Relaxed structures: Y2PtZn

The amount of Ga in Y2PtZn was varied, by putting it in place of one Zn atom in cells of 40 and 16 atoms. In each cell the atoms and the lattice relaxed.

Ga substituting for Zn in Y2PtZn (P4/mmm), 10% Ga, relaxed in r2SCAN (our DFT code):
{"group": "I4/m", "cell": {"a": 11.177, "c": 13.987}, "sites": [["Ga", "2b", 0, 0, 0.5], ["Pt", "4e", 0, 0, 0.2501], ["Pt", "16i", 0.1001, 0.2995, 0.2502], ["Y", "8g", 0, 0.5, 0.1299], ["Y", "16i", 0.1, 0.8, 0.1297], ["Y", "16i", 0.1002, 0.7997, 0.3703], ["Zn", "2a", 0, 0, 0], ["Zn", "8h", 0.0994, 0.3009, 0], ["Zn", "8h", 0.1004, 0.303, 0.5]]}

Ga substituting for Zn in Y2PtZn (P4/mmm), 10% Ga, relaxed in PBE (our DFT code):
{"group": "I4/m", "cell": {"a": 11.239, "c": 14.033}, "sites": [["Ga", "2b", 0, 0, 0.5], ["Pt", "4e", 0, 0, 0.2506], ["Pt", "16i", 0.1001, 0.2995, 0.2501], ["Y", "8g", 0, 0.5, 0.1299], ["Y", "16i", 0.0999, 0.8, 0.1299], ["Y", "16i", 0.1001, 0.7996, 0.3703], ["Zn", "2a", 0, 0, 0], ["Zn", "8h", 0.0996, 0.3006, 0], ["Zn", "8h", 0.1005, 0.3025, 0.5]]}

Ga substituting for Zn in Y2PtZn (P4/mmm), 25% Ga, relaxed in r2SCAN (our DFT code):
{"group": "I4/mmm", "cell": {"a": 7.089, "c": 13.912}, "sites": [["Ga", "2a", 0, 0, 0], ["Pt", "4d", 0, 0.5, 0.25], ["Pt", "4e", 0, 0, 0.2488], ["Y", "16m", 0.25, 0.25, 0.3703], ["Zn", "2b", 0, 0, 0.5], ["Zn", "4c", 0, 0.5, 0]]}

Ga substituting for Zn in Y2PtZn (P4/mmm), 25% Ga, relaxed in PBE (our DFT code):
{"group": "I4/mmm", "cell": {"a": 7.124, "c": 13.967}, "sites": [["Ga", "2b", 0, 0, 0.5], ["Pt", "4d", 0, 0.5, 0.25], ["Pt", "4e", 0, 0, 0.252], ["Y", "16m", 0.25, 0.25, 0.1297], ["Zn", "2a", 0, 0, 0], ["Zn", "4c", 0, 0.5, 0]]}

Ga substituting for Zn in Y2PtZn (P4/mmm), 25% Ga, relaxed in PBEsol (GPAW):
{"group": "I4/mmm", "cell": {"a": 7.019, "c": 13.711}, "sites": [["Ga", "2b", 0, 0, 0.5], ["Pt", "4d", 0, 0.5, 0.25], ["Pt", "4e", 0, 0, 0.2532], ["Y", "16m", 0.2496, 0.2496, 0.1291], ["Zn", "2a", 0, 0, 0], ["Zn", "4c", 0, 0.5, 0]]}
